Relaxed structures: Pd3In

In Pd3In, one In atom in 8 was replaced by Zr, Re or Ir. All runs used one cell of 32 atoms, in which the atoms and the lattice relaxed.

Zr substituting for In in Pd3In (I4/mmm), 1 in 8, relaxed in r2SCAN:
{"group": "I4/mmm", "cell": {"a": 8.204, "c": 15.224}, "sites": [["In", "2b", 0, 0, 0.5], ["In", "4c", 0, 0.5, 0], ["In", "8f", 0.25, 0.25, 0.25], ["Pd", "4d", 0, 0.5, 0.25], ["Pd", "4e", 0, 0, 0.2513], ["Pd", "8h", 0.2447, 0.2447, 0], ["Pd", "16n", 0, 0.2488, 0.1257], ["Pd", "16n", 0, 0.2502, 0.3764], ["Zr", "2a", 0, 0, 0]]}

Zr substituting for In in Pd3In (I4/mmm), 1 in 8, relaxed in PBEsol:
{"group": "I4/mmm", "cell": {"a": 8.133, "c": 15.158}, "sites": [["In", "2b", 0, 0, 0.5], ["In", "4c", 0, 0.5, 0], ["In", "8f", 0.25, 0.25, 0.25], ["Pd", "4d", 0, 0.5, 0.25], ["Pd", "4e", 0, 0, 0.2513], ["Pd", "8h", 0.245, 0.245, 0], ["Pd", "16n", 0, 0.2488, 0.1256], ["Pd", "16n", 0, 0.2502, 0.3763], ["Zr", "2a", 0, 0, 0]]}

Zr substituting for In in Pd3In (I4/mmm), 1 in 8, relaxed in r2SCAN+SOC:
{"group": "I4/mmm", "cell": {"a": 8.201, "c": 15.23}, "sites": [["In", "2b", 0, 0, 0.5], ["In", "4c", 0, 0.5, 0], ["In", "8f", 0.25, 0.25, 0.25], ["Pd", "4d", 0, 0.5, 0.25], ["Pd", "4e", 0, 0, 0.2513], ["Pd", "8h", 0.2448, 0.2448, 0], ["Pd", "16n", 0, 0.2488, 0.1257], ["Pd", "16n", 0, 0.2502, 0.3764], ["Zr", "2a", 0, 0, 0]]}

Zr substituting for In in Pd3In (I4/mmm), 1 in 8, relaxed in HSE06:
{"group": "I4/mmm", "cell": {"a": 8.239, "c": 15.118}, "sites": [["In", "2b", 0, 0, 0.5], ["In", "4c", 0, 0.5, 0], ["In", "8f", 0.25, 0.25, 0.25], ["Pd", "4d", 0, 0.5, 0.25], ["Pd", "4e", 0, 0, 0.2519], ["Pd", "8h", 0.2439, 0.2439, 0], ["Pd", "16n", 0, 0.2482, 0.1258], ["Pd", "16n", 0, 0.2505, 0.3767], ["Zr", "2a", 0, 0, 0]]}

Zr substituting for In in Pd3In (I4/mmm), 1 in 8, relaxed in HISS:
{"group": "I4/mmm", "cell": {"a": 8.237, "c": 15.052}, "sites": [["In", "2b", 0, 0, 0.5], ["In", "4c", 0, 0.5, 0], ["In", "8f", 0.25, 0.25, 0.25], ["Pd", "4d", 0, 0.5, 0.25], ["Pd", "4e", 0, 0, 0.252], ["Pd", "8h", 0.2439, 0.2439, 0], ["Pd", "16n", 0, 0.2483, 0.1259], ["Pd", "16n", 0, 0.2505, 0.3767], ["Zr", "2a", 0, 0, 0]]}

Re substituting for In in Pd3In (I4/mmm), 1 in 8, relaxed in r2SCAN:
{"group": "I4/mmm", "cell": {"a": 8.113, "c": 15.359}, "sites": [["In", "2b", 0, 0, 0.5], ["In", "4c", 0, 0.5, 0], ["In", "8f", 0.25, 0.25, 0.25], ["Pd", "4d", 0, 0.5, 0.25], ["Pd", "4e", 0, 0, 0.2541], ["Pd", "8h", 0.2396, 0.2396, 0], ["Pd", "16n", 0, 0.2444, 0.1241], ["Pd", "16n", 0, 0.2515, 0.3781], ["Re", "2a", 0, 0, 0]]}

Re substituting for In in Pd3In (I4/mmm), 1 in 8, relaxed in PBEsol:
{"group": "I4/mmm", "cell": {"a": 8.05, "c": 15.279}, "sites": [["In", "2b", 0, 0, 0.5], ["In", "4c", 0, 0.5, 0], ["In", "8f", 0.25, 0.25, 0.25], ["Pd", "4d", 0, 0.5, 0.25], ["Pd", "4e", 0, 0, 0.2539], ["Pd", "8h", 0.2399, 0.2399, 0], ["Pd", "16n", 0, 0.2446, 0.1241], ["Pd", "16n", 0, 0.2515, 0.3779], ["Re", "2a", 0, 0, 0]]}

Re substituting for In in Pd3In (I4/mmm), 1 in 8, relaxed in r2SCAN+SOC:
{"group": "I4/mmm", "cell": {"a": 8.116, "c": 15.348}, "sites": [["In", "2b", 0, 0, 0.5], ["In", "4c", 0, 0.5, 0], ["In", "8f", 0.25, 0.25, 0.25], ["Pd", "4d", 0, 0.5, 0.25], ["Pd", "4e", 0, 0, 0.254], ["Pd", "8h", 0.2399, 0.2399, 0], ["Pd", "16n", 0, 0.2445, 0.1242], ["Pd", "16n", 0, 0.2515, 0.378], ["Re", "2a", 0, 0, 0]]}

Re substituting for In in Pd3In (I4/mmm), 1 in 8, relaxed in HSE06:
{"group": "I4/mmm", "cell": {"a": 8.125, "c": 15.316}, "sites": [["In", "2b", 0, 0, 0.5], ["In", "4c", 0, 0.5, 0], ["In", "8f", 0.25, 0.25, 0.25], ["Pd", "4d", 0, 0.5, 0.25], ["Pd", "4e", 0, 0, 0.2547], ["Pd", "8h", 0.2385, 0.2385, 0], ["Pd", "16n", 0, 0.2439, 0.1242], ["Pd", "16n", 0, 0.2519, 0.3786], ["Re", "2a", 0, 0, 0]]}

Re substituting for In in Pd3In (I4/mmm), 1 in 8, relaxed in HISS:
{"group": "I4/mmm", "cell": {"a": 8.118, "c": 15.257}, "sites": [["In", "2b", 0, 0, 0.5], ["In", "4c", 0, 0.5, 0], ["In", "8f", 0.25, 0.25, 0.25], ["Pd", "4d", 0, 0.5, 0.25], ["Pd", "4e", 0, 0, 0.2548], ["Pd", "8h", 0.2382, 0.2382, 0], ["Pd", "16n", 0, 0.244, 0.1244], ["Pd", "16n", 0, 0.2519, 0.3787], ["Re", "2a", 0, 0, 0]]}

Ir substituting for In in Pd3In (I4/mmm), 1 in 8, relaxed in r2SCAN:
{"group": "I4/mmm", "cell": {"a": 8.1, "c": 15.411}, "sites": [["In", "2b", 0, 0, 0.5], ["In", "4c", 0, 0.5, 0], ["In", "8f", 0.25, 0.25, 0.25], ["Ir", "2a", 0, 0, 0], ["Pd", "4d", 0, 0.5, 0.25], ["Pd", "4e", 0, 0, 0.2532], ["Pd", "8h", 0.2417, 0.2417, 0], ["Pd", "16n", 0, 0.2467, 0.1251], ["Pd", "16n", 0, 0.2513, 0.3772]]}

Ir substituting for In in Pd3In (I4/mmm), 1 in 8, relaxed in PBEsol:
{"group": "I4/mmm", "cell": {"a": 8.034, "c": 15.335}, "sites": [["In", "2b", 0, 0, 0.5], ["In", "4c", 0, 0.5, 0], ["In", "8f", 0.25, 0.25, 0.25], ["Ir", "2a", 0, 0, 0], ["Pd", "4d", 0, 0.5, 0.25], ["Pd", "4e", 0, 0, 0.253], ["Pd", "8h", 0.242, 0.242, 0], ["Pd", "16n", 0, 0.2465, 0.1249], ["Pd", "16n", 0, 0.2513, 0.3771]]}

Ir substituting for In in Pd3In (I4/mmm), 1 in 8, relaxed in r2SCAN+SOC:
{"group": "I4/mmm", "cell": {"a": 8.105, "c": 15.397}, "sites": [["In", "2b", 0, 0, 0.5], ["In", "4c", 0, 0.5, 0], ["In", "8f", 0.25, 0.25, 0.25], ["Ir", "2a", 0, 0, 0], ["Pd", "4d", 0, 0.5, 0.25], ["Pd", "4e", 0, 0, 0.2531], ["Pd", "8h", 0.242, 0.242, 0], ["Pd", "16n", 0, 0.2465, 0.1251], ["Pd", "16n", 0, 0.2513, 0.3771]]}

Ir substituting for In in Pd3In (I4/mmm), 1 in 8, relaxed in HSE06:
{"group": "I4/mmm", "cell": {"a": 8.102, "c": 15.421}, "sites": [["In", "2b", 0, 0, 0.5], ["In", "4c", 0, 0.5, 0], ["In", "8f", 0.25, 0.25, 0.25], ["Ir", "2a", 0, 0, 0], ["Pd", "4d", 0, 0.5, 0.25], ["Pd", "4e", 0, 0, 0.2536], ["Pd", "8h", 0.2396, 0.2396, 0], ["Pd", "16n", 0, 0.2468, 0.1256], ["Pd", "16n", 0, 0.2513, 0.3778]]}

Ir substituting for In in Pd3In (I4/mmm), 1 in 8, relaxed in HISS:
{"group": "I4/mmm", "cell": {"a": 8.083, "c": 15.42}, "sites": [["In", "2b", 0, 0, 0.5], ["In", "4c", 0, 0.5, 0], ["In", "8f", 0.25, 0.25, 0.25], ["Ir", "2a", 0, 0, 0], ["Pd", "4d", 0, 0.5, 0.25], ["Pd", "4e", 0, 0, 0.254], ["Pd", "8h", 0.2386, 0.2386, 0], ["Pd", "16n", 0, 0.247, 0.1262], ["Pd", "16n", 0, 0.2513, 0.3782]]}
